Relaxed structures: HgGa2S4

The Ga and Hg atoms of HgGa2S4 were arranged in different patterns on the sites that they share. All patterns used one cell of 14 atoms with 6 of these sites, and the atoms and the lattice relaxed.

HgGa2S4 (C2), relaxed in r2SCAN (VASP):
{"group": "C2", "cell": {"a": 7.899, "b": 10.26, "c": 5.586, "beta": 134.99}, "sites": [["Ga", "2a", 0, 0.5001, 0], ["Ga", "2b", 0, 0.25, 0.5], ["Hg", "2a", 0, 0.9998, 0], ["S", "4c", 0.2271, 0.3631, 0.4569], ["S", "4c", 0.23, 0.6369, 0.0028]]}

HgGa2S4 (C2), relaxed in PBEsol (VASP):
{"group": "C2", "cell": {"a": 7.793, "b": 10.229, "c": 5.511, "beta": 134.99}, "sites": [["Ga", "2a", 0, 0.5, 0], ["Ga", "2b", 0, 0.25, 0.5], ["Hg", "2a", 0, 0.9999, 0], ["S", "4c", 0.2261, 0.6387, 0.9925], ["S", "4c", 0.2336, 0.3613, 0.4596]]}

HgGa2S4 (Fmm2), relaxed in r2SCAN (VASP):
{"group": "Fmm2", "cell": {"a": 7.389, "b": 7.392, "c": 11.611}, "sites": [["Ga", "8b", 0.25, 0.25, 0.4812], ["Hg", "4a", 0, 0, 0.2312], ["S", "8c", 0, 0.2251, 0.8644], ["S", "8d", 0.2252, 0, 0.5979]]}

HgGa2S4 (started in Fmm2), relaxed in PBEsol (VASP):
{"group": "I-42m", "cell": {"a": 5.195, "c": 11.386}, "sites": [["Ga", "4d", 0, 0.5, 0.25], ["Hg", "2a", 0, 0, 0], ["S", "8i", 0.2204, 0.2204, 0.3696]]}

HgGa2S4 (Aem2), relaxed in r2SCAN (VASP):
{"group": "Aem2", "cell": {"a": 7.868, "b": 7.69, "c": 10.556}, "sites": [["Ga", "4a", 0, 0, 0.4908], ["Ga", "4c", 0.2417, 0.25, 0.7315], ["Hg", "4b", 0.5, 0, 0.4764], ["S", "4c", 0.001, 0.25, 0.8626], ["S", "4c", 0.4991, 0.25, 0.821], ["S", "8d", 0.2312, 0.0034, 0.118]]}

HgGa2S4 (Ama2), relaxed in r2SCAN (VASP):
{"group": "Ama2", "cell": {"a": 7.767, "b": 7.804, "c": 10.612}, "sites": [["Ga", "4a", 0, 0, 0.4715], ["Ga", "4b", 0.25, 0.2717, 0.7303], ["Hg", "4a", 0, 0, 0.9883], ["S", "4b", 0.25, 0.0196, 0.6017], ["S", "4b", 0.25, 0.0242, 0.1343], ["S", "8c", 0.001, 0.2627, 0.846]]}
